Relaxed structures: YZr5N6

One point defect at a time was put into YZr5N6: Zr vacancy (site 2 of 3); Zr vacancy (site 3 of 3); H interstitial. The perfect cell has 36 atoms. Its lattice was held, and the atoms relaxed.

A neutral Zr vacancy (site 2 of 3) in YZr5N6 (C2/m), 36-atom cell, relaxed in r2SCAN:
35
Lattice="0.9475 -4.9047 5.3489 0.9475 4.9047 5.3489 -7.5598 0 5.345" pbc="T T T"
Zr -0.944 -1.629 2.674
Zr -0.944 1.615 2.674
Zr -3.796 -0.048 2.754
N 0.04 -0.004 3.992
Zr -4.724 1.602 5.346
Zr -1.917 -3.253 5.373
Y -1.949 -0.031 5.372
Zr -1.886 3.275 5.372
N -0.925 -1.667 6.73
N -0.924 1.663 6.721
N -3.765 3.245 6.731
N -3.673 -3.321 6.807
N -3.782 0.11 6.795
Zr -5.652 -0.048 7.938
Zr -2.871 -1.637 7.992
Zr 0.003 0.011 8.023
Zr -5.63 3.267 8.049
Zr -2.847 1.675 8.097
N -4.718 -4.795 9.247
N -4.828 1.584 9.234
N -1.911 -3.231 9.339
N -4.735 -1.659 9.311
N 0.932 -1.667 9.315
N 0.931 1.663 9.324
N -1.802 3.209 9.28
N -1.852 0 9.352
Zr -6.614 -1.63 10.669
Y -3.776 0.066 10.695
Zr -6.584 1.652 10.668
Y -6.551 4.874 10.669
N -5.701 0 12.039
N -5.642 -3.231 12.051
N -0.034 -0.004 12.053
N -5.751 3.209 12.111
Zr -4.706 1.675 13.293

A neutral Zr vacancy (site 2 of 3) in YZr5N6 (C2/m), 36-atom cell, relaxed in PBEsol:
35
Lattice="0.9402 -4.8677 5.3083 0.9402 4.8677 5.3083 -7.5028 0 5.3047" pbc="T T T"
Zr -0.937 -1.618 2.654
Zr -3.762 -0.047 2.729
Zr -0.937 1.602 2.654
N 0.041 -0.004 3.962
Zr -1.903 -3.229 5.331
Y -1.93 -0.028 5.33
Zr -4.688 1.59 5.306
Zr -1.873 3.249 5.329
N -3.65 -3.289 6.75
N -0.918 -1.656 6.678
N -3.758 0.101 6.736
N -0.919 1.651 6.669
N -3.736 3.22 6.677
Zr -2.847 -1.621 7.934
Zr -5.615 -0.047 7.883
Zr 0.003 0.011 7.962
Zr -2.826 1.66 8.033
Zr -5.59 3.247 7.987
N -4.679 -4.766 9.184
N 0.924 -1.656 9.246
N -4.701 -1.648 9.243
N -4.787 1.579 9.17
N -1.797 3.185 9.216
N -1.898 -3.206 9.267
N -1.837 0.001 9.28
N 0.925 1.651 9.255
Zr -6.564 -1.619 10.591
Y -3.748 0.062 10.614
Zr -6.534 1.639 10.589
Y -6.507 4.839 10.59
N -5.659 0.001 11.949
N -5.599 -3.206 11.961
N -0.034 -0.004 11.962
N -5.7 3.185 12.012
Zr -4.67 1.66 13.195

A neutral Zr vacancy (site 3 of 3) in YZr5N6 (C2/m), 36-atom cell, relaxed in r2SCAN:
35
Lattice="0.9475 -4.9047 5.3489 0.9475 4.9047 5.3489 -7.5598 0 5.345" pbc="T T T"
N 0.042 0.009 3.987
N -5.538 -0.116 4.057
Y -1.888 -0.016 5.348
Zr -4.763 -1.664 5.463
N -0.973 -4.899 6.699
N -3.624 -3.217 6.685
N -0.919 -1.682 6.717
N -3.818 0.009 6.708
N -0.936 1.666 6.717
N -3.772 3.239 6.74
Zr 0.008 -3.274 7.997
Zr -5.668 -0.085 8.02
Zr 0.045 0.035 7.991
Zr -2.837 1.631 8.047
Zr 0.089 3.248 7.974
Zr -2.874 -4.869 8.053
Zr -2.918 -1.656 8.07
N -1.893 -3.239 9.327
N 0.943 -1.666 9.304
N -1.856 0.005 9.345
N -4.742 1.675 9.324
N -1.91 3.223 9.327
N -4.7 -1.601 9.39
N 0.795 1.688 9.359
Zr -6.573 -1.664 10.577
Zr -3.8 -3.259 10.657
Zr -0.941 -1.621 10.696
Zr -6.589 1.646 10.732
Zr -0.941 1.633 10.696
Y -3.796 0.063 10.798
N -5.798 -0.116 11.983
N -5.689 3.304 11.999
N -5.647 -3.23 12.065
Zr -4.721 -1.605 13.369
Y -5.645 0.063 15.94

A neutral Zr vacancy (site 3 of 3) in YZr5N6 (C2/m), 36-atom cell, relaxed in PBEsol:
35
Lattice="0.9402 -4.8677 5.3083 0.9402 4.8677 5.3083 -7.5028 0 5.3047" pbc="T T T"
N -5.502 -0.105 4.021
N 0.044 0.007 3.958
Zr -1.874 -3.246 5.307
Y -1.874 -0.013 5.307
Zr -4.718 -1.654 5.41
N -3.608 -3.194 6.64
N -0.912 -1.667 6.665
N -3.792 0.007 6.657
N -0.925 1.656 6.664
N -3.741 3.213 6.685
Zr 0.009 -3.252 7.938
Zr 0.039 0.033 7.936
Zr 0.076 3.228 7.921
Zr -2.847 -4.834 7.987
Zr -2.884 -1.64 8.001
Zr -5.626 -0.074 7.959
Zr -2.817 1.616 7.984
N 0.933 -1.655 9.237
N -1.883 -3.211 9.259
N -4.669 -1.596 9.313
N -1.842 0.004 9.274
N -4.71 1.662 9.256
N 0.8 1.674 9.283
N -1.896 3.201 9.257
Zr -6.533 -1.654 10.508
Zr -3.772 -3.238 10.578
Zr -0.934 -1.608 10.615
Zr -6.539 1.63 10.649
Y -3.765 0.058 10.709
N -5.749 -0.105 11.898
N -5.641 3.272 11.914
N -5.6 -3.205 11.971
N -0.026 0.004 11.957
Zr -4.685 -1.587 13.268
Y -5.605 0.058 15.827

A neutral H interstitial in YZr5N6 (C2/m), 36-atom cell, relaxed in r2SCAN:
37
Lattice="0.9475 -4.9047 5.3489 0.9475 4.9047 5.3489 -7.5598 0 5.345" pbc="T T T"
Y 0 0 0.012
H -0.01 0 2.07
Zr -0.94 -1.6 2.672
Zr -3.773 0 2.677
Zr -0.94 1.6 2.672
N 0.068 0 4.161
Zr -4.719 -1.621 5.336
Zr -4.719 1.621 5.336
Y -1.898 0 5.354
N -3.761 -3.241 6.715
N -0.916 -1.678 6.734
N -3.824 0 6.723
N -0.916 1.678 6.734
N -3.761 3.241 6.715
Zr -5.659 -3.278 8.029
Zr -2.838 -1.637 8.013
Zr -5.698 0 7.999
Zr 0.008 0 8.028
Zr -2.838 1.637 8.013
Zr -5.659 3.278 8.029
N -1.896 -3.229 9.31
N -4.744 -1.654 9.312
N 0.927 -1.673 9.322
N -1.848 0 9.334
N -4.744 1.654 9.312
N 0.927 1.673 9.322
N -1.896 3.229 9.31
Zr -6.609 -1.64 10.699
Zr -0.948 -1.643 10.685
Y -3.776 0 10.687
Zr -6.609 1.64 10.699
Zr -0.948 1.643 10.685
N -5.591 -3.132 12.015
N -5.705 0 12.046
N -0.154 0 11.972
N -5.591 3.132 12.015
N -3.749 0 14.685

A neutral H interstitial in YZr5N6 (C2/m), 36-atom cell, relaxed in PBEsol:
37
Lattice="0.9402 -4.8677 5.3083 0.9402 4.8677 5.3083 -7.5028 0 5.3047" pbc="T T T"
Y 0 0 0.006
H -0.007 0 2.048
Zr -0.932 -1.594 2.651
Zr -3.75 0 2.651
Zr -0.932 1.594 2.651
N -5.593 0 3.963
N 0.06 0 4.108
Zr -4.684 -1.619 5.299
Y -1.881 0 5.315
Zr -4.684 1.619 5.299
N -3.732 -3.215 6.665
N -0.911 -1.666 6.679
N -3.798 0 6.664
N -0.911 1.666 6.679
N -3.732 3.215 6.665
Zr -5.648 0 7.944
Zr -2.813 -1.619 7.956
Zr 0.005 0 7.966
Zr -2.813 1.619 7.956
N -1.883 -3.21 9.241
N -4.709 -1.646 9.244
N -4.709 1.646 9.244
N -1.883 3.21 9.241
N 0.92 -1.663 9.253
N -1.834 0 9.266
N 0.92 1.663 9.253
Zr -6.559 -1.624 10.621
Zr -0.942 -1.627 10.603
Y -3.747 0 10.607
Zr -6.559 1.624 10.621
Zr -0.942 1.627 10.603
N -5.554 -3.123 11.929
N -0.139 0 11.896
N -5.554 3.123 11.929
N -5.662 0 11.956
Zr -4.679 -1.611 13.271
Zr -4.679 1.611 13.271
